Relaxed structures: Ti2AlN

One point defect at a time was put into Ti2AlN: Ti vacancy; O interstitial. The perfect cell has 32 atoms. Its lattice was held, and the atoms relaxed.

A neutral O interstitial in Ti2AlN (P63/mmc), 32-atom cell, relaxed in PBEsol (Quantum ESPRESSO):
{"group": "P3m1", "cell": {"a": 5.93, "c": 13.523}, "sites": [["Al", "1a", 0, 0, 0.2226], ["Al", "1b", "1/3", "2/3", 0.75], ["Al", "3d", 0.3332, 0.1666, 0.7505], ["Al", "3d", 0.5027, 0.0053, 0.2472], ["N", "1c", "2/3", "1/3", 0.5062], ["N", "1c", "2/3", "1/3", 0.9945], ["N", "3d", 0.167, 0.334, 0.9967], ["N", "3d", 0.1676, 0.3352, 0.5045], ["O", "1a", 0, 0, 0.3493], ["Ti", "1a", 0, 0, 0.5889], ["Ti", "1a", 0, 0, 0.9123], ["Ti", "1b", "1/3", "2/3", 0.0831], ["Ti", "1b", "1/3", "2/3", 0.4187], ["Ti", "3d", 0.0014, 0.5007, 0.9117], ["Ti", "3d", 0.3356, 0.1678, 0.4202], ["Ti", "3d", 0.3381, 0.169, 0.0801], ["Ti", "3d", 0.5001, 0.0002, 0.5884]]}
